Relaxed structures: YLaSiGeO7

Biaxial strain was applied to YLaSiGeO7 in the (010) plane. Positive strain is tensile. Indices refer to the conventional cell of the ordered crystal (P1). The atoms and the rest of the lattice relaxed, so that the only stress is the imposed one.

YLaSiGeO7 (P1), +1.2% biaxial strain in the (010) plane, relaxed in PBEsol:
11
Lattice="5.9216 -0.0003 0.0056 -1.454 -0.8192 -5.4897 -0.607 4.841 -0.0098" pbc="T T T"
O -1.381 1.673 -5.301
O 1.855 2.986 -5.185
Ge 3.137 2.183 -4.306
La 0.085 4.22 -3.867
O 2.567 0.767 -3.464
O 3.939 3.309 -3.22
O 1.256 3.109 -2.106
O -0.295 0.849 -1.989
Y 3.609 -0.202 -1.713
Si 0.749 1.844 -1.194
O 2.024 0.971 -0.62

YLaSiGeO7 (P1), +2.4% biaxial strain in the (010) plane, relaxed in PBEsol:
11
Lattice="5.9918 -0.0003 0.0129 -1.478 -0.8221 -5.4267 -0.6142 4.8984 -0.0169" pbc="T T T"
O -1.415 1.702 -5.244
O 1.883 3.035 -5.131
Ge 3.165 2.219 -4.255
La 0.089 4.259 -3.804
O 2.587 0.789 -3.433
O 3.978 3.359 -3.182
O 1.284 3.132 -2.081
O -0.294 0.866 -1.976
Y 3.65 -0.186 -1.698
Si 0.759 1.86 -1.18
O 2.026 0.971 -0.604

YLaSiGeO7 (P1), +3.6% biaxial strain in the (010) plane, relaxed in PBEsol:
11
Lattice="6.0621 -0.0004 0.0186 -1.5005 -0.8252 -5.3632 -0.6214 4.9558 -0.0238" pbc="T T T"
O -1.449 1.729 -5.187
O 1.914 3.084 -5.077
Ge 3.195 2.256 -4.204
La 0.092 4.303 -3.741
O 2.611 0.811 -3.403
O 4.019 3.408 -3.144
O 1.309 3.154 -2.059
O -0.291 0.881 -1.964
Y 3.694 -0.172 -1.683
Si 0.768 1.877 -1.166
O 2.029 0.973 -0.59

YLaSiGeO7 (P1), +3.6% biaxial strain in the (010) plane, other dimensions held, relaxed in PBEsol:
11
Lattice="6.0621 -0.0003 -0.0007 -1.4824 -0.8487 -5.5544 -0.6214 4.9558 -0.0007" pbc="T T T"
O -1.456 1.66 -5.383
O 1.941 3.068 -5.247
Ge 3.234 2.241 -4.369
La 0.124 4.344 -3.865
O 2.648 0.824 -3.495
O 4.039 3.416 -3.306
O 1.275 3.153 -2.099
O -0.283 0.854 -2.012
Y 3.684 -0.229 -1.748
Si 0.756 1.862 -1.195
O 2.037 0.97 -0.615
